BiInAsP (P3m1)

This crystal was built from BiSbAs2 (R3m) by replacing Sb by In, then making a 3 + 3 superlattice of As and P (0001) planes (on the ordered crystal's own axes).

Method
Structure relaxed by PBEsol in the program VASP. Also run on that structure: r2SCAN (VASP). Relaxed separately: the machine-learned potential PET-OMAD-S.

Computing times, on virtual CPUs of a shared Intel Xeon server
Method | k-points | One run
PBEsol (VASP) | 9×9×2 | 2.9 min on 4 CPUs
r2SCAN (VASP) | 9×9×2 | 5.3 min on 6 CPUs
PET-OMAD-S | n/a | under 1 s on 1 CPU
One run is the wall time to compute the 12-atom cell from scratch, at fixed geometry with those k-points, plus any analysis of its bands, orbitals and charges, which differs between methods.

A machine-learned potential finds that this structure, once disturbed, distorts and gains at least 100 meV per atom. The formation energy's elemental references include orthorhombic P. The density of states is a broadened average over interpolated bands, and can be 20% or more from the value at the Fermi level itself.

Structure
The crystal is trigonal (P3m1). Its primitive cell in POSCAR format:
BiInAsP
1.0
3.9107 0 0
-1.9554 3.3868 0
0 0 21.1224
P As In Bi
3 3 3 3
Direct
0.6667 0.3333 0.2635
0 0 0.5892
0.6667 0.3333 0.4408
0.3333 0.6667 0.9268
0.3333 0.6667 0.1108
0 0 0.7698
0 0 0.1936
0.3333 0.6667 0.5143
0.6667 0.3333 0.8475
0 0 0.0182
0.3333 0.6667 0.3508
0.6667 0.3333 0.6721

Stability
At 0 K, PET-OMAD-S finds no imaginary vibration in a supercell of 48 atoms. In PBEsol it is unstable against its elements.

Properties
Formation energy (eV/atom): PBEsol gives 0.076, PET-OMAD-S gives 0.066
Volume per atom (Å³): PBEsol gives 23.31, PET-OMAD-S gives 23.43
Bulk modulus (GPa): PET-OMAD-S gives 69
Density of states within 0.4 eV of E_F (states/eV per atom): PBEsol gives 0.44, r2SCAN gives 0.38

It has no band gap in PBEsol.